Computed properties of V7Mn (I4/mmm)

This crystal was derived from V7Co (I4/mmm) by replacing Co by Mn.

How was it computed?
We optimised the atoms and lattice with plane-wave r2SCAN, keeping the symmetry. For comparison we relaxed it with the hybrid HSE06, PBEsol and the machine-learned potential MACE-MPA-0.

Computing times, on virtual CPUs of a shared AMD EPYC server
Method | k-points | One run
r2SCAN | 9×9×9 | 58 s on 1 CPU
PBEsol | 9×9×9 | 29 s on 1 CPU
r2SCAN (second run) | 9×9×9 | 31 s on 1 CPU
HSE06 | 7×7×7 | 35 s on 6 CPUs
MACE-MPA-0 | n/a | under 1 s on 1 CPU
One run is the wall time to compute the 8-atom cell from scratch, at fixed geometry with those k-points, plus any analysis of its bands, orbitals and charges, which differs between methods.

The properties listed below are for a state with no moment on Mn. The formation energy's elemental references include antiferromagnetic fcc Mn. HSE06 tends to make a metal's bands too wide and its moments too large, so a GGA is often nearer to measurement. The density of states is a broadened average over interpolated bands, and can be 20% or more from the value at the Fermi level itself.

Where are the atoms?
The crystal is tetragonal (I4/mmm). Its primitive cell in POSCAR format:
V7Mn
1.0
0 -4.1629 0
-4.1629 0 0
2.0814 -2.0814 -5.9066
V Mn
7 1
Direct
0 0 0
0.2473 0.7527 0.5055
0.7527 0.2473 0.4945
0.6213 0.8787 0.7574
0.3787 0.1213 0.2426
0.1213 0.3787 0.7574
0.8787 0.6213 0.2426
0.5 0.5 0

What is known of its stability?
At 0 K, r2SCAN finds almost no stiffness against one strain, though PBEsol finds no imaginary vibration at the zone centre.

What does the calculation predict?
Property | r2SCAN | HSE06 | PBEsol | MACE-MPA-0
Formation energy (eV/atom) | −0.037 | 0.116 | −0.091 | −0.096
Volume per atom (Å³) | 12.79 | 12.60 | 12.50 | 12.94
Bulk modulus (GPa) | n/a | n/a | 212 | 203
Density of states at E_F (states/eV per atom) | 1.36 | 0.95 | 1.36 | n/a
Highest phonon at Γ (cm⁻¹) | n/a | 315 | 300 | 300

It has no band gap in r2SCAN, and the states at the Fermi level are mainly V d. It has none in HSE06 either.